Relaxed structures: SnSe2

Shear strain was applied to SnSe2 between [11-20] and [1-100]. The strain is the decrease of the right angle between them, in hundredths of a radian. Only the atoms relaxed in the strained cells.

SnSe2 (P-3m1), +1.5% shear strain between [11-20] and [1-100], relaxed in HSE06+D3 (VASP):
{"group": "P-1", "cell": {"a": 3.789, "b": 3.814, "c": 6.356, "alpha": 90.0, "beta": 90.0, "gamma": 119.35}, "sites": [["Se", "2i", 0.3333, 0.6664, 0.7543], ["Sn", "1a", 0, 0, 0]]}

SnSe2 (P-3m1), +1.5% shear strain between [11-20] and [1-100], relaxed in rVV10 (our DFT code):
{"group": "P-1", "cell": {"a": 3.908, "b": 3.934, "c": 6.051, "alpha": 90.0, "beta": 90.0, "gamma": 119.35}, "sites": [["Se", "2i", 0.3334, 0.6662, 0.7339], ["Sn", "1a", 0, 0, 0]]}

SnSe2 (P-3m1), +1.5% shear strain between [11-20] and [1-100], relaxed in r2SCAN+D3(BJ) (our DFT code):
{"group": "P-1", "cell": {"a": 3.8, "b": 3.825, "c": 6.228, "alpha": 90.0, "beta": 90.0, "gamma": 119.35}, "sites": [["Se", "2i", 0.3334, 0.6662, 0.7473], ["Sn", "1a", 0, 0, 0]]}

SnSe2 (P-3m1), +1.5% shear strain between [11-20] and [1-100], relaxed in optB88-vdW (CP2K):
{"group": "P-1", "cell": {"a": 3.911, "b": 3.936, "c": 6.117, "alpha": 90.0, "beta": 90.0, "gamma": 119.35}, "sites": [["Se", "2i", 0.3334, 0.6664, 0.7377], ["Sn", "1a", 0, 0, 0]]}

SnSe2 (P-3m1), +3% shear strain between [11-20] and [1-100], relaxed in HSE06+D3 (VASP):
{"group": "P-1", "cell": {"a": 3.764, "b": 3.814, "c": 6.356, "alpha": 90.0, "beta": 90.0, "gamma": 118.71}, "sites": [["Se", "2i", 0.3334, 0.6661, 0.7543], ["Sn", "1a", 0, 0, 0]]}

SnSe2 (P-3m1), +3% shear strain between [11-20] and [1-100], relaxed in rVV10 (our DFT code):
{"group": "P-1", "cell": {"a": 3.883, "b": 3.934, "c": 6.051, "alpha": 90.0, "beta": 90.0, "gamma": 118.71}, "sites": [["Se", "2i", 0.3335, 0.6658, 0.7338], ["Sn", "1a", 0, 0, 0]]}

SnSe2 (P-3m1), +3% shear strain between [11-20] and [1-100], relaxed in r2SCAN+D3(BJ) (our DFT code):
{"group": "P-1", "cell": {"a": 3.775, "b": 3.825, "c": 6.228, "alpha": 90.0, "beta": 90.0, "gamma": 118.71}, "sites": [["Se", "2i", 0.3334, 0.6657, 0.7473], ["Sn", "1a", 0, 0, 0]]}

SnSe2 (P-3m1), +3% shear strain between [11-20] and [1-100], relaxed in optB88-vdW (CP2K):
{"group": "P-1", "cell": {"a": 3.885, "b": 3.937, "c": 6.117, "alpha": 90.0, "beta": 90.0, "gamma": 118.71}, "sites": [["Se", "2i", 0.3335, 0.6661, 0.7376], ["Sn", "1a", 0, 0, 0]]}

SnSe2 (P-3m1), +4.5% shear strain between [11-20] and [1-100], relaxed in HSE06+D3 (VASP):
{"group": "P-1", "cell": {"a": 3.739, "b": 3.814, "c": 6.356, "alpha": 90.0, "beta": 90.0, "gamma": 118.05}, "sites": [["Se", "2i", 0.3335, 0.6659, 0.7543], ["Sn", "1a", 0, 0, 0]]}

SnSe2 (P-3m1), +4.5% shear strain between [11-20] and [1-100], relaxed in rVV10 (our DFT code):
{"group": "P-1", "cell": {"a": 3.858, "b": 3.935, "c": 6.051, "alpha": 90.0, "beta": 90.0, "gamma": 118.05}, "sites": [["Se", "2i", 0.3336, 0.6654, 0.7338], ["Sn", "1a", 0, 0, 0]]}

SnSe2 (P-3m1), +4.5% shear strain between [11-20] and [1-100], relaxed in r2SCAN+D3(BJ) (our DFT code):
{"group": "P-1", "cell": {"a": 3.75, "b": 3.826, "c": 6.228, "alpha": 90.0, "beta": 90.0, "gamma": 118.05}, "sites": [["Se", "2i", 0.3336, 0.6653, 0.7473], ["Sn", "1a", 0, 0, 0]]}

SnSe2 (P-3m1), +4.5% shear strain between [11-20] and [1-100], relaxed in LDA (VASP):
{"group": "P-1", "cell": {"a": 3.733, "b": 3.808, "c": 5.897, "alpha": 90.0, "beta": 90.0, "gamma": 118.05}, "sites": [["Se", "2i", 0.3336, 0.6642, 0.7317], ["Sn", "1a", 0, 0, 0]]}

SnSe2 (P-3m1), +4.5% shear strain between [11-20] and [1-100], relaxed in optB88-vdW (CP2K):
{"group": "P-1", "cell": {"a": 3.86, "b": 3.937, "c": 6.117, "alpha": 90.0, "beta": 90.0, "gamma": 118.05}, "sites": [["Se", "2i", 0.3336, 0.6658, 0.7376], ["Sn", "1a", 0, 0, 0]]}
